Triclinic Au5Ga2Sn2 from first principles

The starting structure is a calculated one from the Alexandria database (agm005563344).

Our DFT code relaxed the cell in r2SCAN, with our DFT code's soft PAW datasets, plane waves to 500 eV, Gaussian smearing of 0.1 eV. A copy was also relaxed with PBEsol (our DFT code) and the machine-learned potential MACE-MPA-0.

Computing times, on virtual CPUs of a shared AMD EPYC server
Method | k-points | One run
r2SCAN (our DFT code) | 10×5×5 | 2 min on 2 CPUs
r2SCAN (GPAW) | 10×5×5 | not given
PBEsol (our DFT code) | 10×5×5 | 1.9 min on 1 CPU
r2SCAN+SOC (our DFT code) | 10×5×5 | 1.7 min on 6 CPUs
HSE06 (our DFT code) | 10×5×5 | 1.9 min on 8 CPUs
HSEsol (our DFT code) | 10×5×5 | 1.9 min on 8 CPUs
MACE-MPA-0 | n/a | under 1 s on 1 CPU
One run is the wall time to compute the 9-atom cell from scratch, at fixed geometry with those k-points, plus any analysis of its bands, orbitals and charges, which differs between methods.

The relaxed crystal lies within 0.1 Å of the higher symmetry C2/m. In a test of crystals so near a higher symmetry, about one in twenty had stopped over 1 meV per atom short of its minimum. The density of states is a broadened average over interpolated bands, and can be 20% or more from the value at the Fermi level itself. The k-mesh alone can make changes of about 3% in the density of states, so its trend here is hardly resolved.

{"space_group": "P-1 (No. 2)", "abc_angstrom": [3.861, 6.924, 7.305], "angles": [86.37, 74.81, 74.14], "sites": [["Ga", "2i", 0.7314, 0.3236, 0.2145], ["Sn", "2i", 0.594, 0.1034, 0.7063], ["Au", "1a", 0, 0, 0], ["Au", "2i", 0.1293, 0.2872, 0.4576], ["Au", "2i", 0.133, 0.5911, 0.1463]]}

Formation energy (eV/atom): r2SCAN gives −0.143, PBEsol gives −0.189, MACE-MPA-0 gives −0.177
Volume per atom (Å³): r2SCAN gives 20.14, PBEsol gives 19.67, MACE-MPA-0 gives 21.11
Bulk modulus (GPa): PBEsol gives 98, MACE-MPA-0 gives 68
Density of states at E_F (states/eV per atom): r2SCAN gives 0.31, PBEsol gives 0.32
Shear modulus (GPa): PBEsol gives 24, MACE-MPA-0 gives 13
Debye temperature from elasticity (K): PBEsol gives 170, MACE-MPA-0 gives 127

It has no band gap in r2SCAN. It has none in HSE06 or HSEsol either.

At 0 K, PBEsol finds no imaginary vibration at the zone centre.